Monoclinic ZrGeSi4N8 from first principles

This crystal was derived from GeSi2N4 (Imma; itself made from Si3N4 by substitution) by replacing 50% of the Ge by Zr in an ordered pattern.

Method
Our DFT code relaxed the cell in PBEsol, with our DFT code's soft PAW datasets, plane waves to 420 eV, Gaussian smearing of 0.02 eV. That geometry also served for the hybrid HSE06@PBE (GPAW). A copy was also relaxed with the machine-learned potential PET-OMAD-S.

Properties
Property | PBEsol | HSE06@PBE | PET-OMAD-S
Band gap (eV) | 1.33 | 2.65 | n/a
Formation energy (eV/atom) | −0.806 | n/a | −0.855
Volume per atom (Å³) | 9.50 | n/a | 9.49
Mean static permittivity | 30.5 | n/a | n/a
Bulk modulus (GPa) | 251 | n/a | 256

In PBEsol the gap is direct; the valence edge is mainly N p; the conduction edge is mainly Ge s and Si p.

Stability
At 0 K, PBEsol finds no imaginary vibration at the zone centre.

Structure
The crystal is monoclinic (C2/m). Its primitive cell in POSCAR format:
ZrGeSi4N8
1.0
-2.8671 2.8871 4.0589
2.8671 -2.8481 4.0312
2.8671 2.8481 -4.0312
N Si Zr Ge
8 4 1 1
Direct
0.7755 0.7594 0.0161
0.2246 0.2303 0.4829
0.2246 0.7416 0.9943
0.7717 0.2525 0.5192
0.7754 0.2584 0.0057
0.2283 0.7475 0.4808
0.2245 0.2406 0.9839
0.7754 0.7697 0.5171
0 0 0.5
0 0.5 0
0.3579 0.1171 0.2408
0.6421 0.8829 0.7592
0.5 0.5 0
0 0.5 0.5

Computing times, on virtual CPUs of a shared Intel Xeon (Granite Rapids) server
Method | k-points | One run
PBEsol (our DFT code) | 7×7×7 | 2.2 min on 1 CPU
r2SCAN (VASP) | 7×7×7 | not given
HSE06@PBE (GPAW) | 4×4×4 | not given
PET-OMAD-S | n/a | under 1 s on 1 CPU
One run is the wall time to compute the 14-atom cell from scratch, at fixed geometry with those k-points, plus any analysis of its bands, orbitals and charges, which differs between methods.